Relaxed structures: InAl4As4Sb

One point defect at a time was put into InAl4As4Sb: As-on-Sb antisite; In interstitial; Cu interstitial. The perfect cell has 40 atoms. Its lattice was held, and the atoms relaxed.

InAl4As4Sb (R3m), relaxed in r2SCAN+D4:
{"group": "R3m", "cell": {"a": 4.13, "c": 50.697}, "sites": [["Al", "3a", 0, 0, 0.0005], ["Al", "3a", 0, 0, 0.1996], ["Al", "3a", 0, 0, 0.3971], ["Al", "3a", 0, 0, 0.8027], ["As", "3a", 0, 0, 0.1511], ["As", "3a", 0, 0, 0.3487], ["As", "3a", 0, 0, 0.5477], ["As", "3a", 0, 0, 0.9525], ["In", "3a", 0, 0, 0.5996], ["Sb", "3a", 0, 0, 0.7505]]}

A neutral As-on-Sb antisite in InAl4As4Sb (R3m), 40-atom cell, relaxed in r2SCAN:
{"group": "R3m", "cell": {"a": 8.288, "c": 50.863}, "sites": [["Al", "3a", 0, 0, 0.0021], ["Al", "3a", 0, 0, 0.1996], ["Al", "3a", 0, 0, 0.3971], ["Al", "3a", 0, 0, 0.7997], ["Al", "9b", 0.015, 0.5075, 0.3984], ["Al", "9b", 0.167, 0.3339, 0.1358], ["Al", "9b", 0.1672, 0.3344, 0.3339], ["Al", "9b", 0.1678, 0.3356, 0.5323], ["As", "3a", 0, 0, 0.151], ["As", "3a", 0, 0, 0.3486], ["As", "3a", 0, 0, 0.5467], ["As", "3a", 0, 0, 0.7501], ["As", "3a", 0, 0, 0.9537], ["As", "9b", 0.0006, 0.5003, 0.5478], ["As", "9b", 0.0031, 0.5016, 0.3498], ["As", "9b", 0.1673, 0.3347, 0.2857], ["As", "9b", 0.1683, 0.3366, 0.4835], ["In", "3a", 0, 0, 0.5989], ["In", "9b", 0.0015, 0.5007, 0.6], ["Sb", "9b", 0.0007, 0.5003, 0.7503]]}

A neutral As-on-Sb antisite in InAl4As4Sb (R3m), 40-atom cell, relaxed in PBEsol:
{"group": "R3m", "cell": {"a": 8.275, "c": 50.738}, "sites": [["Al", "3a", 0, 0, 0.0022], ["Al", "3a", 0, 0, 0.1997], ["Al", "3a", 0, 0, 0.3971], ["Al", "3a", 0, 0, 0.7997], ["Al", "9b", 0.0151, 0.5075, 0.3984], ["Al", "9b", 0.167, 0.334, 0.1359], ["Al", "9b", 0.1672, 0.3345, 0.3339], ["Al", "9b", 0.1679, 0.3358, 0.5323], ["As", "3a", 0, 0, 0.151], ["As", "3a", 0, 0, 0.3485], ["As", "3a", 0, 0, 0.5466], ["As", "3a", 0, 0, 0.7502], ["As", "3a", 0, 0, 0.9536], ["As", "9b", 0.0006, 0.5003, 0.5479], ["As", "9b", 0.0031, 0.5016, 0.3497], ["As", "9b", 0.1674, 0.3348, 0.2856], ["As", "9b", 0.1684, 0.3368, 0.4835], ["In", "3a", 0, 0, 0.5988], ["In", "9b", 0.0016, 0.5008, 0.5999], ["Sb", "9b", 0.0008, 0.5004, 0.7503]]}

A neutral As-on-Sb antisite in InAl4As4Sb (R3m), 40-atom cell, relaxed in r2SCAN+D4:
{"group": "R3m", "cell": {"a": 8.26, "c": 50.697}, "sites": [["Al", "3a", 0, 0, 0.2003], ["Al", "3a", 0, 0, 0.6029], ["Al", "3a", 0, 0, 0.8004], ["Al", "3a", 0, 0, 0.9978], ["Al", "9b", 0.0006, 0.5003, 0.1975], ["Al", "9b", 0.0011, 0.5005, 0.9994], ["Al", "9b", 0.0023, 0.5012, 0.8011], ["Al", "9b", 0.1742, 0.3485, 0.9349], ["As", "3a", 0, 0, 0.0463], ["As", "3a", 0, 0, 0.2498], ["As", "3a", 0, 0, 0.4534], ["As", "3a", 0, 0, 0.6514], ["As", "3a", 0, 0, 0.849], ["As", "9b", 0.0014, 0.5007, 0.0476], ["As", "9b", 0.0034, 0.5017, 0.8498], ["As", "9b", 0.167, 0.334, 0.7856], ["As", "9b", 0.1682, 0.3364, 0.9836], ["In", "3a", 0, 0, 0.4012], ["In", "9b", 0.1674, 0.3349, 0.7334], ["Sb", "9b", 0.167, 0.3341, 0.583]]}

A neutral In interstitial in InAl4As4Sb (R3m), 40-atom cell, relaxed in r2SCAN:
41
Lattice="8.2884 0 0 -4.1442 -7.1779 0 -4.1442 2.3926 -16.9543" pbc="T T T"
As -4.046 -4.745 -14.566
As -1.956 -1.13 -14.611
As 2.156 -1.13 -14.566
As 0.077 -4.741 -14.534
In -4.031 -2.327 -13.663
In 0.091 -2.337 -13.593
In -1.979 1.247 -13.593
In 2.155 1.244 -13.549
As -4.013 -2.317 -11.044
As 0.111 -2.337 -10.96
As -1.969 1.264 -10.96
As 2.166 1.251 -10.923
Al 2.222 -3.503 -10.31
Al -1.975 -3.521 -10.25
Al 4.252 0.05 -10.25
Al 0.087 0.05 -10.23
As 2.447 -3.373 -7.878
As -2.026 -3.477 -7.793
As 0.043 0.025 -7.77
As 4.264 -0.016 -7.793
In 0.319 -4.601 -7.122
Al -4.01 -4.759 -7.016
Al -1.999 -1.154 -7.035
Al 2.162 -1.094 -7.016
Al -1.889 -5.876 -5.781
Sb -2.008 -1.159 -4.367
Sb -4.124 -4.728 -4.279
Sb 2.132 -1.207 -4.28
Sb 0.109 -4.723 -4.179
Al 4.255 -2.328 -3.256
Al 2.157 -6.015 -3.217
Al 0.014 -2.302 -3.217
Al -2.041 -5.963 -3.092
As 2.156 -5.947 -0.781
As 0.072 -2.337 -0.781
As 4.231 -2.343 -0.819
As -2.003 -5.942 -0.682
Al 2.161 -3.537 -0.082
Al -4.084 -7.143 0
Al 0.096 -7.149 -0.033
Al -1.999 -3.52 -0.033

A neutral In interstitial in InAl4As4Sb (R3m), 40-atom cell, relaxed in PBEsol:
41
Lattice="8.2752 0 0 -4.1376 -7.1665 0 -4.1376 2.3888 -16.9126" pbc="T T T"
As -1.949 -1.125 -14.58
As -4.041 -4.738 -14.518
As 0.076 -4.734 -14.489
As 2.151 -1.13 -14.518
In -4.017 -2.319 -13.63
In 0.085 -2.334 -13.552
In -1.979 1.241 -13.552
In 2.15 1.242 -13.509
As -4.006 -2.313 -11.016
As 0.093 -2.335 -10.926
As -1.976 1.248 -10.926
As 2.155 1.244 -10.891
Al 2.208 -3.503 -10.331
Al -1.984 -3.527 -10.211
Al 0.084 0.049 -10.197
Al 4.229 0.045 -10.211
As 2.465 -3.355 -7.906
As -2.025 -3.497 -7.744
As 0.044 0.025 -7.732
As 4.235 -0.005 -7.744
In 0.358 -4.571 -7.113
Al -4.037 -4.752 -6.989
Al -2.007 -1.159 -7.013
Al 2.141 -1.121 -6.99
Al -1.857 -5.85 -5.825
Sb -2.006 -1.158 -4.36
Sb -4.104 -4.724 -4.275
Sb 2.132 -1.192 -4.275
Sb 0.123 -4.707 -4.187
Al 4.247 -2.325 -3.252
Al 2.161 -6.007 -3.212
Al 0.016 -2.291 -3.212
Al -2.019 -5.944 -3.091
As 2.154 -5.937 -0.775
As 0.073 -2.332 -0.775
As 4.227 -2.337 -0.815
As -1.995 -5.93 -0.671
Al 2.161 -3.53 -0.096
Al -4.077 -7.131 -0.002
Al 0.099 -7.138 -0.032
Al -1.995 -3.512 -0.032

A neutral In interstitial in InAl4As4Sb (R3m), 40-atom cell, relaxed in r2SCAN+D4:
41
Lattice="8.2599 0 0 -4.13 -7.1533 0 -4.13 2.3844 -16.8989" pbc="T T T"
As -1.948 -1.125 -14.567
As -4.032 -4.729 -14.519
As 0.075 -4.725 -14.486
As 2.148 -1.127 -14.519
In -4.016 -2.318 -13.619
In 0.09 -2.33 -13.546
In -1.973 1.242 -13.546
In 2.146 1.239 -13.501
As -3.997 -2.308 -11.008
As 0.109 -2.331 -10.922
As 2.157 1.246 -10.884
As -1.964 1.26 -10.922
Al 2.214 -3.49 -10.28
Al -1.969 -3.51 -10.215
Al 0.085 0.049 -10.196
Al 4.236 0.049 -10.215
As 2.446 -3.356 -7.857
As -2.019 -3.468 -7.765
As 4.247 -0.014 -7.765
As 0.04 0.023 -7.745
In 0.327 -4.58 -7.101
Al -3.998 -4.747 -6.991
Al -1.995 -1.152 -7.013
Al 2.151 -1.089 -6.991
Al -1.874 -5.851 -5.765
Sb -2.002 -1.156 -4.357
Sb -4.109 -4.713 -4.268
Sb 2.124 -1.202 -4.268
Sb 0.112 -4.704 -4.165
Al 2.151 -5.997 -3.206
Al 0.012 -2.292 -3.206
Al 4.24 -2.321 -3.247
Al -2.031 -5.941 -3.082
As 2.148 -5.928 -0.778
As 0.07 -2.329 -0.778
As 4.216 -2.335 -0.817
As -1.997 -5.922 -0.678
Al 2.153 -3.526 -0.087
Al -4.071 -7.119 0
Al 0.095 -7.125 -0.035
Al -1.993 -3.508 -0.035

A neutral Cu interstitial in InAl4As4Sb (R3m), 40-atom cell, spin-polarized, relaxed in r2SCAN:
{"group": "R3m", "cell": {"a": 8.288, "c": 50.863}, "sites": [["Al", "3a", 0, 0, 0.3043], ["Al", "3a", 0, 0, 0.5008], ["Al", "3a", 0, 0, 0.6994], ["Al", "3a", 0, 0, 0.8951], ["Al", "9b", 0.0048, 0.5024, 0.8972], ["Al", "9b", 0.1675, 0.335, 0.0334], ["Al", "9b", 0.1678, 0.3357, 0.8335], ["Al", "9b", 0.1694, 0.3387, 0.6365], ["As", "3a", 0, 0, 0.0476], ["As", "3a", 0, 0, 0.4528], ["As", "3a", 0, 0, 0.6508], ["As", "3a", 0, 0, 0.8473], ["As", "9b", 0.0009, 0.5004, 0.8489], ["As", "9b", 0.1672, 0.3344, 0.3813], ["As", "9b", 0.1672, 0.3345, 0.7856], ["As", "9b", 0.1677, 0.3354, 0.9851], ["Cu", "3a", 0, 0, 0.9451], ["In", "3a", 0, 0, 0.0993], ["In", "9b", 0.1667, 0.3334, 0.4332], ["Sb", "3a", 0, 0, 0.2517], ["Sb", "9b", 0.0015, 0.5007, 0.2502]]}

A neutral Cu interstitial in InAl4As4Sb (R3m), 40-atom cell, spin-polarized, relaxed in PBEsol:
{"group": "R3m", "cell": {"a": 8.275, "c": 50.738}, "sites": [["Al", "3a", 0, 0, 0.3044], ["Al", "3a", 0, 0, 0.5009], ["Al", "3a", 0, 0, 0.6995], ["Al", "3a", 0, 0, 0.895], ["Al", "9b", 0.0052, 0.5026, 0.8972], ["Al", "9b", 0.1674, 0.3347, 0.0335], ["Al", "9b", 0.168, 0.3359, 0.8335], ["Al", "9b", 0.1687, 0.3375, 0.6366], ["As", "3a", 0, 0, 0.0476], ["As", "3a", 0, 0, 0.4527], ["As", "3a", 0, 0, 0.6507], ["As", "3a", 0, 0, 0.847], ["As", "9b", 0.0008, 0.5004, 0.8489], ["As", "9b", 0.1672, 0.3343, 0.3813], ["As", "9b", 0.1672, 0.3343, 0.9849], ["As", "9b", 0.1672, 0.3345, 0.7855], ["Cu", "3a", 0, 0, 0.9452], ["In", "3a", 0, 0, 0.0993], ["In", "9b", 0.0001, 0.5001, 0.0998], ["Sb", "3a", 0, 0, 0.2519], ["Sb", "9b", 0.0009, 0.5004, 0.2503]]}

A neutral Cu interstitial in InAl4As4Sb (R3m), 40-atom cell, spin-polarized, relaxed in r2SCAN+D4:
{"group": "R3m", "cell": {"a": 8.26, "c": 50.697}, "sites": [["Al", "3a", 0, 0, 0.1049], ["Al", "3a", 0, 0, 0.3006], ["Al", "3a", 0, 0, 0.4992], ["Al", "3a", 0, 0, 0.6957], ["Al", "9b", 0.0017, 0.5008, 0.2999], ["Al", "9b", 0.0023, 0.5012, 0.4998], ["Al", "9b", 0.005, 0.5025, 0.6968], ["Al", "9b", 0.1691, 0.3383, 0.4362], ["As", "3a", 0, 0, 0.1527], ["As", "3a", 0, 0, 0.3492], ["As", "3a", 0, 0, 0.5472], ["As", "3a", 0, 0, 0.9525], ["As", "9b", 0.001, 0.5005, 0.952], ["As", "9b", 0.0012, 0.5006, 0.5477], ["As", "9b", 0.002, 0.501, 0.3483], ["As", "9b", 0.1671, 0.3342, 0.4845], ["Cu", "3a", 0, 0, 0.0548], ["In", "3a", 0, 0, 0.9008], ["In", "9b", 0.1667, 0.3333, 0.2336], ["Sb", "3a", 0, 0, 0.7482], ["Sb", "9b", 0.1675, 0.335, 0.0831]]}
